Relaxed structures: Rh4Pt5Zn

Films of Rh4Pt5Zn with (110) faces were cut to different thicknesses. Each has the bulk's composition, and bare surfaces. The in-plane lattice was held at the bulk's, and all atoms relaxed.

Rh4Pt5Zn (P4/mmm), relaxed in r2SCAN:
{"group": "P4/mmm", "cell": {"a": 2.748, "c": 19.132}, "sites": [["Pt", "1c", 0.5, 0.5, 0], ["Pt", "2h", 0.5, 0.5, 0.2011], ["Pt", "2h", 0.5, 0.5, 0.4036], ["Rh", "2g", 0, 0, 0.1014], ["Rh", "2g", 0, 0, 0.3006], ["Zn", "1b", 0, 0, 0.5]]}

The (110) surface of Rh4Pt5Zn (P4/mmm), 3.9 Å film, relaxed in r2SCAN:
20
Lattice="19.1317 0 0 0 3.8857 0 0 0 14.9314" pbc="T T F"
Zn 9.566 1.943 6.078
Pt 0 0 6.568
Pt 3.939 0 6.579
Pt 7.969 0 6.558
Pt 11.162 0 6.558
Pt 15.193 0 6.579
Rh 1.962 1.943 6.593
Rh 5.96 1.943 6.643
Rh 13.171 1.943 6.643
Rh 17.17 1.943 6.593
Rh 1.962 0 8.339
Rh 5.96 0 8.288
Rh 13.171 0 8.288
Rh 17.17 0 8.339
Pt 0 1.943 8.364
Pt 3.939 1.943 8.352
Pt 7.969 1.943 8.373
Pt 11.162 1.943 8.373
Pt 15.193 1.943 8.352
Zn 9.566 0 8.853

The (110) surface of Rh4Pt5Zn (P4/mmm), 3.9 Å film, relaxed in PBEsol:
20
Lattice="19.048 0 0 0 3.8629 0 0 0 14.9314" pbc="T T F"
Zn 9.524 1.931 6.166
Pt 0 0 6.57
Pt 3.904 0 6.577
Pt 7.874 0 6.562
Pt 11.174 0 6.562
Pt 15.144 0 6.577
Rh 1.947 1.931 6.594
Rh 5.889 1.931 6.629
Rh 13.159 1.931 6.629
Rh 17.101 1.931 6.594
Rh 1.947 0 8.338
Rh 5.889 0 8.302
Rh 13.159 0 8.302
Rh 17.101 0 8.338
Pt 0 1.931 8.361
Pt 3.904 1.931 8.355
Pt 7.874 1.931 8.37
Pt 11.174 1.931 8.37
Pt 15.144 1.931 8.355
Zn 9.524 0 8.766

The (110) surface of Rh4Pt5Zn (P4/mmm), 5.8 Å film, relaxed in r2SCAN:
30
Lattice="19.1317 0 0 0 3.8857 0 0 0 16.8629" pbc="T T F"
Zn 9.566 1.943 6.249
Pt 7.786 0 6.55
Pt 11.346 0 6.55
Pt 0 0 6.578
Pt 3.885 0 6.594
Pt 15.247 0 6.594
Rh 1.937 1.943 6.584
Rh 5.805 1.943 6.584
Rh 13.327 1.943 6.584
Rh 17.195 1.943 6.584
Rh 1.932 0 8.431
Rh 5.863 0 8.431
Zn 9.566 0 8.431
Rh 13.269 0 8.431
Rh 17.2 0 8.431
Pt 0 1.943 8.431
Pt 3.889 1.943 8.431
Pt 7.834 1.943 8.431
Pt 11.298 1.943 8.431
Pt 15.243 1.943 8.431
Pt 0 0 10.285
Pt 3.885 0 10.269
Pt 7.786 0 10.313
Pt 11.346 0 10.313
Pt 15.247 0 10.269
Rh 1.937 1.943 10.279
Rh 5.805 1.943 10.279
Rh 13.327 1.943 10.279
Rh 17.195 1.943 10.279
Zn 9.566 1.943 10.614

The (110) surface of Rh4Pt5Zn (P4/mmm), 5.8 Å film, relaxed in PBEsol:
30
Lattice="19.048 0 0 0 3.8629 0 0 0 16.8629" pbc="T T F"
Zn 9.524 1.931 6.269
Pt 0 0 6.585
Pt 3.864 0 6.596
Pt 7.733 0 6.557
Pt 11.315 0 6.557
Pt 15.184 0 6.596
Rh 1.928 1.931 6.593
Rh 5.773 1.931 6.593
Rh 13.275 1.931 6.593
Rh 17.12 1.931 6.593
Rh 1.924 0 8.431
Rh 5.824 0 8.431
Zn 9.524 0 8.431
Rh 13.224 0 8.431
Rh 17.124 0 8.431
Pt 0 1.931 8.431
Pt 3.866 1.931 8.431
Pt 7.777 1.931 8.431
Pt 11.271 1.931 8.431
Pt 15.182 1.931 8.431
Pt 0 0 10.278
Pt 3.864 0 10.267
Pt 7.733 0 10.305
Pt 11.315 0 10.305
Pt 15.184 0 10.267
Rh 1.928 1.931 10.27
Rh 5.773 1.931 10.27
Rh 13.275 1.931 10.27
Rh 17.12 1.931 10.27
Zn 9.524 1.931 10.593

The (110) surface of Rh4Pt5Zn (P4/mmm), 7.7 Å film, relaxed in r2SCAN:
40
Lattice="19.1317 0 0 0 3.8857 0 0 0 18.7943" pbc="T T F"
Zn 9.566 1.943 6.309
Pt 7.767 0 6.549
Pt 11.365 0 6.549
Pt 0 0 6.554
Pt 3.863 0 6.567
Pt 15.269 0 6.567
Rh 1.932 1.943 6.575
Rh 5.766 1.943 6.557
Rh 13.366 1.943 6.557
Rh 17.2 1.943 6.575
Rh 1.927 0 8.428
Rh 5.793 0 8.409
Zn 9.566 0 8.416
Rh 13.338 0 8.409
Rh 17.205 0 8.428
Pt 0 1.943 8.437
Pt 3.867 1.943 8.443
Pt 7.749 1.943 8.432
Pt 11.383 1.943 8.432
Pt 15.265 1.943 8.443
Pt 0 0 10.357
Pt 3.867 0 10.352
Pt 7.749 0 10.362
Pt 11.383 0 10.362
Pt 15.265 0 10.352
Rh 1.927 1.943 10.366
Rh 5.793 1.943 10.385
Zn 9.566 1.943 10.378
Rh 13.338 1.943 10.385
Rh 17.205 1.943 10.366
Rh 1.932 0 12.219
Rh 5.766 0 12.237
Rh 13.366 0 12.237
Rh 17.2 0 12.219
Pt 0 1.943 12.24
Pt 3.863 1.943 12.228
Pt 7.767 1.943 12.245
Pt 11.365 1.943 12.245
Pt 15.269 1.943 12.228
Zn 9.566 0 12.485

The (110) surface of Rh4Pt5Zn (P4/mmm), 7.7 Å film, relaxed in PBEsol:
40
Lattice="19.048 0 0 0 3.8629 0 0 0 18.7943" pbc="T T F"
Zn 9.524 1.931 6.325
Pt 0 0 6.569
Pt 3.844 0 6.579
Pt 7.712 0 6.56
Pt 11.336 0 6.56
Pt 15.204 0 6.579
Rh 1.924 1.931 6.591
Rh 5.741 1.931 6.578
Rh 13.307 1.931 6.578
Rh 17.124 1.931 6.591
Rh 1.919 0 8.432
Rh 5.765 0 8.42
Zn 9.524 0 8.413
Rh 13.283 0 8.42
Rh 17.129 0 8.432
Pt 0 1.931 8.441
Pt 3.846 1.931 8.446
Pt 7.707 1.931 8.435
Pt 11.341 1.931 8.435
Pt 15.202 1.931 8.446
Pt 3.846 0 10.348
Pt 15.202 0 10.348
Pt 0 0 10.353
Pt 7.707 0 10.359
Pt 11.341 0 10.359
Rh 1.919 1.931 10.362
Rh 5.765 1.931 10.374
Zn 9.524 1.931 10.381
Rh 13.283 1.931 10.374
Rh 17.129 1.931 10.362
Rh 1.924 0 12.204
Rh 5.741 0 12.216
Rh 13.307 0 12.216
Rh 17.124 0 12.204
Pt 0 1.931 12.225
Pt 3.844 1.931 12.215
Pt 7.712 1.931 12.234
Pt 11.336 1.931 12.234
Pt 15.204 1.931 12.215
Zn 9.524 0 12.469
